Relaxed structures: Cd4SSe3

In Cd4SSe3, every Cd atom was replaced by Mg, Zn or Hg. Each began in the structure of Cd4SSe3, and the atoms and the lattice relaxed within its symmetry.

Cd4SSe3 (P3m1), relaxed in PBEsol (VASP):
{"group": "P3m1", "cell": {"a": 4.262, "c": 13.912}, "sites": [["Cd", "1a", 0, 0, 0.2579], ["Cd", "1a", 0, 0, 0.7476], ["Cd", "1c", "2/3", "1/3", 0.0027], ["Cd", "1c", "2/3", "1/3", 0.4921], ["S", "1a", 0, 0, 0.4397], ["Se", "1a", 0, 0, 0.9372], ["Se", "1c", "2/3", "1/3", 0.1922], ["Se", "1c", "2/3", "1/3", 0.6823]]}

Mg4SSe3 (P3m1), relaxed in PBEsol (VASP):
{"group": "P3m1", "cell": {"a": 4.169, "c": 13.388}, "sites": [["Mg", "1a", 0, 0, 0.2582], ["Mg", "1a", 0, 0, 0.7458], ["Mg", "1c", "2/3", "1/3", 0.0019], ["Mg", "1c", "2/3", "1/3", 0.4899], ["S", "1a", 0, 0, 0.4407], ["Se", "1a", 0, 0, 0.9384], ["Se", "1c", "2/3", "1/3", 0.1945], ["Se", "1c", "2/3", "1/3", 0.6824]]}

Zn4SSe3 (P3m1), relaxed in PBEsol (VASP):
{"group": "P3m1", "cell": {"a": 3.932, "c": 12.919}, "sites": [["S", "1a", 0, 0, 0.4385], ["Se", "1a", 0, 0, 0.9371], ["Se", "1c", "2/3", "1/3", 0.1919], ["Se", "1c", "2/3", "1/3", 0.6821], ["Zn", "1a", 0, 0, 0.2585], ["Zn", "1a", 0, 0, 0.7482], ["Zn", "1c", "2/3", "1/3", 0.003], ["Zn", "1c", "2/3", "1/3", 0.4924]]}

Hg4SSe3 (P3m1), relaxed in PBEsol (VASP):
{"group": "P3m1", "cell": {"a": 4.299, "c": 14.068}, "sites": [["Hg", "1a", 0, 0, 0.2579], ["Hg", "1a", 0, 0, 0.7479], ["Hg", "1c", "2/3", "1/3", 0.0029], ["Hg", "1c", "2/3", "1/3", 0.4922], ["S", "1a", 0, 0, 0.4396], ["Se", "1a", 0, 0, 0.9371], ["Se", "1c", "2/3", "1/3", 0.1919], ["Se", "1c", "2/3", "1/3", 0.6823]]}

Hg4SSe3 (P3m1), relaxed in r2SCAN+rVV10 (VASP):
{"group": "P3m1", "cell": {"a": 4.308, "c": 14.125}, "sites": [["Hg", "1a", 0, 0, 0.2581], ["Hg", "1a", 0, 0, 0.7481], ["Hg", "1c", "2/3", "1/3", 0.0031], ["Hg", "1c", "2/3", "1/3", 0.4923], ["S", "1a", 0, 0, 0.4395], ["Se", "1a", 0, 0, 0.9369], ["Se", "1c", "2/3", "1/3", 0.1917], ["Se", "1c", "2/3", "1/3", 0.6821]]}

Hg4SSe3 (P3m1), held on the lattice of Cd4SSe3, relaxed in PBEsol (VASP):
{"group": "P3m1", "cell": {"a": 4.262, "c": 13.912}, "sites": [["Hg", "1a", 0, 0, 0.258], ["Hg", "1a", 0, 0, 0.7477], ["Hg", "1c", "2/3", "1/3", 0.0028], ["Hg", "1c", "2/3", "1/3", 0.4917], ["S", "1a", 0, 0, 0.4402], ["Se", "1a", 0, 0, 0.9371], ["Se", "1c", "2/3", "1/3", 0.192], ["Se", "1c", "2/3", "1/3", 0.6822]]}
